Computed properties of Zr4CN2O (P2/m)

This crystal was built from Ti4CN2O (P2/m) by replacing Ti by Zr.

The geometry is from r2SCAN (our DFT code, 500 eV cutoff) under symmetry constraints. Values from PBEsol (our DFT code) and the machine-learned potential MACE-MPA-0 follow a separate relaxation.

Computing times, on virtual CPUs of a shared AMD EPYC server
Method | k-points | One run
r2SCAN (our DFT code) | 8×14×8 | 2.5 min on 1 CPU
PBEsol (our DFT code) | 8×14×8 | 1.7 min on 1 CPU
TM (VASP) | 8×14×8 | not given
revTPSS (VASP) | 8×14×8 | not given
HSE06 (our DFT code) | 7×11×7 | 95 s on 6 CPUs
HSE12s (our DFT code) | 7×11×7 | 1.7 min on 6 CPUs
MACE-MPA-0 | n/a | under 1 s on 1 CPU
One run is the wall time to compute the 8-atom cell from scratch, at fixed geometry with those k-points, plus any analysis of its bands, orbitals and charges, which differs between methods.

The formation energy's elemental references include diamond-cubic C. The resistivity is only the part that phonons cause in a perfect, ordered crystal, by the Boltzmann equation with harmonic phonons and no thermal expansion. In tests, half of 74 compounds measured 1.1 to 2 times r2SCAN's value, or 1.2 to 2.1 times PBEsol's, in part from their defects. A quarter measured more, carbides often several times as much, and a few about a third less than was computed. Oxides are less sure: in IrO₂, both functionals give only about a quarter of a clean crystal's value. The mean over directions is the inverse of the mean conductivity, and is near a polycrystal's value.

The crystal is monoclinic (P2/m). Its primitive cell in POSCAR format:
Zr4CN2O
1.0
5.6398 0 0.0044
0 3.2689 0
-1.8943 0 5.3559
C N O Zr
1 2 1 4
Direct
0 0 0
0.5 0.5 0
0.5 0 0.5
0 0.5 0.5
0.2625 0 0.767
0.7375 0 0.233
0.2531 0.5 0.2407
0.7469 0.5 0.7593

Method | Formation energy (eV/atom) | Volume per atom (Å³) | Resistivity from phonons at 300 K (mean over directions), in μΩ cm | Bulk modulus (GPa)
r2SCAN | −1.956 | 12.35 | 21.2 | n/a
PBEsol | −1.903 | 12.05 | 17.6 | 243
MACE-MPA-0 | −1.775 | 12.49 | n/a | 237

It has no band gap in r2SCAN, and the states at the Fermi level are mainly Zr d. It has none in HSE06 or HSE12s either.

At 0 K, r2SCAN finds no imaginary vibration in a supercell of 128 atoms.